Trigonal ZrNb5CN5 from first principles

The starting structure is that of NbN (P6_3/mmc), with 1/6 of the Nb replaced by Zr and 1/6 of the N replaced by C in one ordered arrangement.

Structure relaxed by r2SCAN in the program VASP. Relaxed separately: PBEsol (VASP) and the machine-learned potential PET-OMat-S.

Computing times, on virtual CPUs of a shared server
Method | k-points | One run
r2SCAN (VASP) | 12×12×2 | not given
r2SCAN (GPAW) | 12×12×2 | 7.7 min on 8 CPUs
PBEsol (VASP) | 12×12×2 | not given
PET-OMat-S | n/a | under 1 s on 1 CPU
One run is the wall time to compute the 12-atom cell from scratch, at fixed geometry with those k-points, plus any analysis of its bands, orbitals and charges, which differs between methods.

The density of states is a broadened average over interpolated bands, and can be 20% or more from the value at the Fermi level itself. The formation energy's elemental references include diamond-cubic C. The k-mesh alone can make changes of about 3% in the density of states, so its trend here is hardly resolved.

The crystal is trigonal, P3m1 (No. 156), with a = 3.021 Å, c = 16.665 Å. Its sites are C 1a (0, 0, 0.8382); N 1a (0, 0, 0.1671), 1a (0, 0, 0.0034), 1a (0, 0, 0.4983), 1a (0, 0, 0.3328), 1a (0, 0, 0.6610); Zr 1b (1/3, 2/3, 0.7527); Nb 1c (2/3, 1/3, 0.2498), 1b (1/3, 2/3, 0.0835), 1c (2/3, 1/3, 0.5825), 1b (1/3, 2/3, 0.4157), 1c (2/3, 1/3, 0.9150).

Method | Formation energy (eV/atom) | Volume per atom (Å³) | Bulk modulus (GPa) | Density of states within 0.4 eV of E_F (states/eV per atom)
r2SCAN | −1.293 | 10.97 | n/a | 0.26
PBEsol | −1.287 | 10.73 | n/a | 0.29
PET-OMat-S | −1.056 | 11.20 | 297 | n/a

It has no band gap in r2SCAN, and the states at the Fermi level are mainly Nb d.

At 0 K, PET-OMat-S finds no imaginary vibration in a supercell of 48 atoms.